Crystal record: ScZnIn (F-43m)

The starting structure is a calculated one from the Alexandria database (agm003160307).

r2SCAN: meta-GGA DFT (our DFT code), gave the structure
HSE06: hybrid DFT (our DFT code), relaxed for itself

Computing times, on virtual CPUs of a shared AMD EPYC server
Method | k-points | One run
r2SCAN (our DFT code) | 10×10×10 | 20 s on 1 CPU
MS-PBEl (VASP) | 10×10×10 | not given
r2SCAN+rVV10 (VASP) | 10×10×10 | not given
HSE06 (our DFT code) | 8×8×8 | 35 s on 2 CPUs
HSE12s (our DFT code) | 8×8×8 | 37 s on 2 CPUs
One run is the wall time to compute the 3-atom cell from scratch, at fixed geometry with those k-points, plus any analysis of its bands, orbitals and charges, which differs between methods.

The plasma energy is the unscreened one, from the bands' slopes on the Fermi surface, which was sampled on a fine grid of its own, and not on the k-mesh. It is not the plasmon's energy, which is shifted by transitions between bands. Among metals that have been measured, Drude fits to optical data mostly come within 10% of such values for simple and noble metals. They are up to about 40% lower for transition metals and their compounds, and lower still for strongly correlated ones. The product ρλ of resistivity and mean free path follows from the Fermi surface alone, which was sampled on a fine grid of its own, and not on the k-mesh. It assumes one mean free path λ for all electrons, and gives neither ρ nor λ by itself. The smaller it is, the less resistivity a thin film's or wire's surfaces add. As a guide to real films it is rough: among metals that have been measured, fits to resistivity against thickness match it for some, and are larger for most, at times tenfold. HSE06 tends to make a metal's bands too wide and its moments too large, so a GGA is often nearer to measurement.

Formation energy (eV/atom): r2SCAN gives −0.426, HSE06 gives −0.364
Volume per atom (Å³): r2SCAN gives 21.27, HSE06 gives 21.56
Drude plasma energy (mean over directions), in eV: r2SCAN gives 1.83
Resistivity times mean free path, ρλ (mean over directions), in 10⁻¹⁶ Ω m²: r2SCAN gives 54.7

It has no band gap in r2SCAN, and the states at the Fermi level are mainly Sc d and In p. It has none in HSE06 or HSE12s either.

At 0 K, r2SCAN finds no imaginary vibration in a supercell of 192 atoms.

data_ScZnIn
_symmetry_space_group_name_H-M 'F-43m'
_symmetry_Int_Tables_number 216
_cell_length_a 6.343
_cell_length_b 6.343
_cell_length_c 6.343
_cell_angle_alpha 90
_cell_angle_beta 90
_cell_angle_gamma 90
loop_
_atom_site_label
_atom_site_fract_x
_atom_site_fract_y
_atom_site_fract_z
Sc1 0 0 0
Zn1 0.25 0.25 0.25
In1 0 0 0.5